CdHg3S2SeTe (Amm2)

This crystal was modelled from Cd4S2SeTe (Amm2; itself made from CdTe by substitution) by replacing 75% of the Cd by Hg in an ordered pattern.

Structure relaxed by r2SCAN in the program VASP. Relaxed separately: PBEsol (VASP) and the machine-learned potential PET-OMat-S.

Computing times, on virtual CPUs of a shared Intel Xeon server
Method | k-points | One run
r2SCAN (VASP) | 6×4×4 | 5 min on 1 CPU
PBEsol (VASP) | 6×4×4 | 1.7 min on 1 CPU
r2SCAN+D3(BJ) (VASP) | 6×4×4 | 5.8 min on 1 CPU
r2SCAN0 (VASP) | 4×2×2 | 2.9 min on 8 CPUs
PET-OMat-S | n/a | under 1 s on 1 CPU
One run is the wall time to compute the 8-atom cell from scratch, at fixed geometry with those k-points, plus any analysis of its bands, orbitals and charges, which differs between methods.

The formation energy's elemental references include the S8 molecule.

Formation energy (eV/atom): r2SCAN gives −0.301, PBEsol gives −0.233, PET-OMat-S gives −0.232
Volume per atom (Å³): r2SCAN gives 29.14, PBEsol gives 28.39, PET-OMat-S gives 30.17
Bulk modulus (GPa): PET-OMat-S gives 42

It has no band gap in r2SCAN.

At 0 K, PET-OMat-S finds no imaginary vibration in a supercell of 16 atoms. Its r2SCAN energy of mixing from Cd4S2SeTe and Hg4S2SeTe in the Amm2 structure is +10 meV/atom.

data_CdHg3S2SeTe
_symmetry_space_group_name_H-M 'Amm2'
_symmetry_Int_Tables_number 38
_cell_length_a 4.354
_cell_length_b 8.705
_cell_length_c 12.302
_cell_angle_alpha 90
_cell_angle_beta 90
_cell_angle_gamma 90
loop_
_atom_site_label
_atom_site_fract_x
_atom_site_fract_y
_atom_site_fract_z
S1 0 0.2517 0.3759
Se1 0.5 0 0.1263
Hg1 0 0 0.9977
Hg2 0.5 0.2449 0.2598
Cd1 0 0 0.4816
Te1 0.5 0 0.6232

Cd has 2 S at 2.55 and 2 Te at 2.79 Å.